Relaxed structures: Pt2Si

In Pt2Si, every Pt atom was replaced by Ni or Pd. Each began in the structure of Pt2Si, and the atoms and the lattice relaxed within its symmetry.

Ni2Si (I4/mmm), held on the lattice of Pt2Si, spin-polarized, relaxed in PBE (VASP):
{"group": "I4/mmm", "cell": {"a": 3.968, "c": 6.021}, "sites": [["Ni", "4d", 0, 0.5, 0.25], ["Si", "2a", 0, 0, 0]]}
